Relaxed structures: Pt12AuSb3

In Pt12AuSb3, one Pt atom in 24 (site 1 of 5) was replaced by Fe or Zn. All runs used one cell of 32 atoms, in which the atoms and the lattice relaxed.

Pt12AuSb3 (P4/mmm), relaxed in r2SCAN:
{"group": "P4/mmm", "cell": {"a": 4.031, "c": 16.225}, "sites": [["Au", "1c", 0.5, 0.5, 0], ["Pt", "1a", 0, 0, 0], ["Pt", "1b", 0, 0, 0.5], ["Pt", "2g", 0, 0, 0.2573], ["Pt", "4i", 0, 0.5, 0.1238], ["Pt", "4i", 0, 0.5, 0.3776], ["Sb", "1d", 0.5, 0.5, 0.5], ["Sb", "2h", 0.5, 0.5, 0.235]]}

Pt12AuSb3 (P4/mmm), relaxed in PBEsol:
{"group": "P4/mmm", "cell": {"a": 4.012, "c": 16.088}, "sites": [["Au", "1c", 0.5, 0.5, 0], ["Pt", "1a", 0, 0, 0], ["Pt", "1b", 0, 0, 0.5], ["Pt", "2g", 0, 0, 0.2557], ["Pt", "4i", 0, 0.5, 0.1234], ["Pt", "4i", 0, 0.5, 0.3767], ["Sb", "1d", 0.5, 0.5, 0.5], ["Sb", "2h", 0.5, 0.5, 0.2366]]}

Fe substituting for Pt (site 1 of 5) in Pt12AuSb3 (P4/mmm), 1 in 24, spin-polarized, relaxed in r2SCAN:
{"group": "I4/mmm", "cell": {"a": 5.685, "c": 32.542}, "sites": [["Au", "4c", 0, 0.5, 0], ["Fe", "2a", 0, 0, 0], ["Pt", "2b", 0, 0, 0.5], ["Pt", "4e", 0, 0, 0.1279], ["Pt", "4e", 0, 0, 0.2502], ["Pt", "4e", 0, 0, 0.3707], ["Pt", "16m", 0.2488, 0.2488, 0.0603], ["Pt", "16m", 0.2493, 0.2493, 0.1886], ["Sb", "4d", 0, 0.5, 0.25], ["Sb", "8g", 0, 0.5, 0.1169]]}

Fe substituting for Pt (site 1 of 5) in Pt12AuSb3 (P4/mmm), 1 in 24, spin-polarized, relaxed in PBEsol:
{"group": "I4/mmm", "cell": {"a": 5.645, "c": 32.401}, "sites": [["Au", "4c", 0, 0.5, 0], ["Fe", "2a", 0, 0, 0], ["Pt", "2b", 0, 0, 0.5], ["Pt", "4e", 0, 0, 0.1273], ["Pt", "4e", 0, 0, 0.2502], ["Pt", "4e", 0, 0, 0.3711], ["Pt", "16m", 0.2486, 0.2486, 0.0602], ["Pt", "16m", 0.2491, 0.2491, 0.1883], ["Sb", "4d", 0, 0.5, 0.25], ["Sb", "8g", 0, 0.5, 0.1175]]}

Zn substituting for Pt (site 1 of 5) in Pt12AuSb3 (P4/mmm), 1 in 24, relaxed in r2SCAN:
{"group": "I4/mmm", "cell": {"a": 5.695, "c": 32.424}, "sites": [["Au", "4c", 0, 0.5, 0], ["Pt", "2b", 0, 0, 0.5], ["Pt", "4e", 0, 0, 0.1271], ["Pt", "4e", 0, 0, 0.2503], ["Pt", "4e", 0, 0, 0.3706], ["Pt", "16m", 0.2487, 0.2487, 0.1885], ["Pt", "16m", 0.2497, 0.2497, 0.0609], ["Sb", "4d", 0, 0.5, 0.25], ["Sb", "8g", 0, 0.5, 0.1174], ["Zn", "2a", 0, 0, 0]]}

Zn substituting for Pt (site 1 of 5) in Pt12AuSb3 (P4/mmm), 1 in 24, relaxed in PBEsol:
{"group": "I4/mmm", "cell": {"a": 5.667, "c": 32.195}, "sites": [["Au", "4c", 0, 0.5, 0], ["Pt", "2b", 0, 0, 0.5], ["Pt", "4e", 0, 0, 0.1265], ["Pt", "4e", 0, 0, 0.2503], ["Pt", "4e", 0, 0, 0.3712], ["Pt", "16m", 0.2487, 0.2487, 0.1881], ["Pt", "16m", 0.2499, 0.2499, 0.0608], ["Sb", "4d", 0, 0.5, 0.25], ["Sb", "8g", 0, 0.5, 0.1181], ["Zn", "2a", 0, 0, 0]]}
